Crystal record: NbWSnP (Imm2)

NbWSnP was derived from NbWAsP (Imm2; itself made from NbAs by substitution) by replacing As by Sn.

r2SCAN: meta-GGA DFT (our DFT code), gave the structure
HSE06: hybrid DFT (our DFT code), relaxed for itself

Computing times, on virtual CPUs of a shared Intel Xeon server
Method | k-points | One run
r2SCAN (our DFT code) | 12×12×12 | 3.1 min on 1 CPU
r2SCAN+D3(BJ)-ATM (our DFT code) | 12×12×12 | 2 min on 1 CPU
TM (VASP) | 12×12×12 | not given
HSE06 (our DFT code) | 10×10×10 | 1.7 min on 6 CPUs
PBEsol+DMFT (w2dynamics) | 12×12×12 | not given
One run is the wall time to compute the 4-atom cell from scratch, at fixed geometry with those k-points, plus any analysis of its bands, orbitals and charges, which differs between methods. DMFT's k-points and times are for primitive cells, which can have fewer atoms, and one run covers its bands and all the iterations of its loop.

The formation energy's elemental references include orthorhombic P. The plasma energy is the unscreened one, from the bands' slopes on the Fermi surface, which was sampled on a fine grid of its own, and not on the k-mesh. It is not the plasmon's energy, which is shifted by transitions between bands. Among metals that have been measured, Drude fits to optical data mostly come within 10% of such values for simple and noble metals. They are up to about 40% lower for transition metals and their compounds, and lower still for strongly correlated ones. The mean over directions is a root mean square. Spin-orbit coupling can matter with W: in tests on metals with 5d elements, it lowered the plasma energy by 5% typically and 17% at most. The resistivity is only the part that phonons cause in a perfect, ordered crystal, by the Boltzmann equation with harmonic phonons and no thermal expansion. In tests, half of 74 compounds measured 1.1 to 2 times r2SCAN's value, or 1.2 to 2.1 times PBEsol's, in part from their defects. A quarter measured more, carbides often several times as much, and a few about a third less than was computed. Spin-orbit coupling is left out, and can matter with W: in tests with Ta, W, Re, Ir and Pt, leaving it out put the resistivity 4 to 36% low. The mean over directions is the inverse of the mean conductivity, and is near a polycrystal's value. HSE06 tends to make a metal's bands too wide and its moments too large, so a GGA is often nearer to measurement.

The crystal is orthorhombic (Imm2). Its primitive cell in POSCAR format:
NbWSnP
1.0
0 -3.5826 0
-3.3752 0 0
1.6876 -1.7913 -5.8827
P Sn Nb W
1 1 1 1
Direct
0.9161 0.0839 0.1678
0.1676 0.3324 0.6648
0.4826 0.5174 0.0347
0.7677 0.7323 0.4647

At 0 K, r2SCAN finds no imaginary vibration in a supercell of 256 atoms.

Method | Formation energy (eV/atom) | Volume per atom (Å³) | Resistivity from phonons at 300 K (mean over directions), in μΩ cm | Drude plasma energy (mean over directions), in eV
r2SCAN | −0.158 | 17.78 | 23.1 | 3.05
HSE06 | −0.189 | 17.47 | n/a | n/a

It has no band gap in r2SCAN, and the states at the Fermi level are mainly Nb d and W d. It has none in HSE06 either. Dynamical mean-field theory (PBEsol+DMFT in w2dynamics; U = 3 eV and J = 0.48 eV on Nb d; a static U of 2 eV on P p) describes the paramagnet at 600 K. Such results depend on U and J, and some true Mott insulators stay metals. The paramagnet is a Fermi liquid. It has a mass enhancement of 1.1 and no large unscreened d moment.